Relaxed structures: Ba3Au4In2

A uniaxial stress strained Ba3Au4In2 along [010]. Positive strain is tensile. Indices refer to the conventional cell of the ordered crystal (C2/m). The atoms and the rest of the lattice relaxed, so that the only stress is the imposed one.

Ba3Au4In2 (C2/m), relaxed in PBEsol (GPAW):
{"group": "C2/m", "cell": {"a": 12.107, "b": 4.792, "c": 9.449, "beta": 112.17}, "sites": [["Au", "4i", 0.0928, 0, 0.4209], ["Au", "4i", 0.2234, 0.5, 0.0689], ["Ba", "2a", 0, 0, 0], ["Ba", "4i", 0.129, 0.5, 0.6946], ["In", "4i", 0.1712, 0.5, 0.3385]]}

Ba3Au4In2 (C2/m), -0.8% uniaxial strain along [010], relaxed in r2SCAN (VASP):
{"group": "C2/m", "cell": {"a": 12.576, "b": 4.774, "c": 9.684, "beta": 113.97}, "sites": [["Au", "4i", 0.1007, 0, 0.4151], ["Au", "4i", 0.2219, 0.5, 0.068], ["Ba", "2a", 0, 0, 0], ["Ba", "4i", 0.125, 0.5, 0.6946], ["In", "4i", 0.1725, 0.5, 0.3363]]}

Ba3Au4In2 (C2/m), -0.8% uniaxial strain along [010], relaxed in PBEsol (GPAW):
{"group": "C2/m", "cell": {"a": 12.186, "b": 4.753, "c": 9.477, "beta": 112.36}, "sites": [["Au", "4i", 0.0923, 0, 0.4213], ["Au", "4i", 0.2226, 0.5, 0.0688], ["Ba", "2a", 0, 0, 0], ["Ba", "4i", 0.1284, 0.5, 0.6948], ["In", "4i", 0.1715, 0.5, 0.3387]]}

Ba3Au4In2 (C2/m), -1.6% uniaxial strain along [010], relaxed in r2SCAN (VASP):
{"group": "C2/m", "cell": {"a": 12.674, "b": 4.736, "c": 9.695, "beta": 114.13}, "sites": [["Au", "4i", 0.0991, 0, 0.4158], ["Au", "4i", 0.2208, 0.5, 0.068], ["Ba", "2a", 0, 0, 0], ["Ba", "4i", 0.1247, 0.5, 0.6948], ["In", "4i", 0.1729, 0.5, 0.3374]]}

Ba3Au4In2 (C2/m), -1.6% uniaxial strain along [010], relaxed in PBEsol (GPAW):
{"group": "C2/m", "cell": {"a": 12.271, "b": 4.714, "c": 9.501, "beta": 112.53}, "sites": [["Au", "4i", 0.0918, 0, 0.4219], ["Au", "4i", 0.2218, 0.5, 0.0686], ["Ba", "2a", 0, 0, 0], ["Ba", "4i", 0.128, 0.5, 0.695], ["In", "4i", 0.1717, 0.5, 0.3391]]}

Ba3Au4In2 (C2/m), -2.4% uniaxial strain along [010], relaxed in r2SCAN (VASP):
{"group": "C2/m", "cell": {"a": 12.776, "b": 4.697, "c": 9.699, "beta": 114.22}, "sites": [["Au", "4i", 0.097, 0, 0.4169], ["Au", "4i", 0.2196, 0.5, 0.0679], ["Ba", "2a", 0, 0, 0], ["Ba", "4i", 0.1249, 0.5, 0.6951], ["In", "4i", 0.1731, 0.5, 0.3389]]}

Ba3Au4In2 (C2/m), -2.4% uniaxial strain along [010], relaxed in PBEsol (GPAW):
{"group": "C2/m", "cell": {"a": 12.364, "b": 4.676, "c": 9.523, "beta": 112.65}, "sites": [["Au", "4i", 0.0912, 0, 0.4225], ["Au", "4i", 0.2209, 0.5, 0.0685], ["Ba", "2a", 0, 0, 0], ["Ba", "4i", 0.1275, 0.5, 0.6954], ["In", "4i", 0.1721, 0.5, 0.3398]]}

Ba3Au4In2 (C2/m), -2.4% uniaxial strain along [010], other dimensions held, relaxed in r2SCAN (VASP):
{"group": "C2/m", "cell": {"a": 12.489, "b": 4.697, "c": 9.659, "beta": 113.75}, "sites": [["Au", "4i", 0.0955, 0, 0.4185], ["Au", "4i", 0.2203, 0.5, 0.0677], ["Ba", "2a", 0, 0, 0], ["Ba", "4i", 0.1265, 0.5, 0.6949], ["In", "4i", 0.1715, 0.5, 0.3375]]}

Ba3Au4In2 (C2/m), -2.4% uniaxial strain along [010], other dimensions held, relaxed in PBEsol (GPAW):
{"group": "C2/m", "cell": {"a": 12.108, "b": 4.676, "c": 9.448, "beta": 112.18}, "sites": [["Au", "4i", 0.0906, 0, 0.4221], ["Au", "4i", 0.2215, 0.5, 0.0685], ["Ba", "2a", 0, 0, 0], ["Ba", "4i", 0.1284, 0.5, 0.695], ["In", "4i", 0.1712, 0.5, 0.3384]]}
